Relaxed structures: PbF2

Films of PbF2 with (010) faces were cut to different thicknesses. Each has the bulk's composition, and bare surfaces. The in-plane lattice was held at the bulk's, and all atoms relaxed.

The (010) surface of PbF2 (Pnma), 3.9 Å film, relaxed in PBEsol (Quantum ESPRESSO):
12
Lattice="7.6509 0 0 0 6.3984 0 0 0 14.9289" pbc="T T F"
F 0.476 0.857 6.384
F 3.35 4.056 6.384
Pb 2.983 1.649 6.824
Pb 0.843 4.848 6.824
F 5.181 0.331 6.869
F 6.296 3.53 6.869
Pb 6.808 1.55 8.105
F 1.355 2.869 8.059
Pb 4.668 4.749 8.105
F 2.47 6.068 8.059
F 4.301 2.343 8.545
F 7.175 5.542 8.545
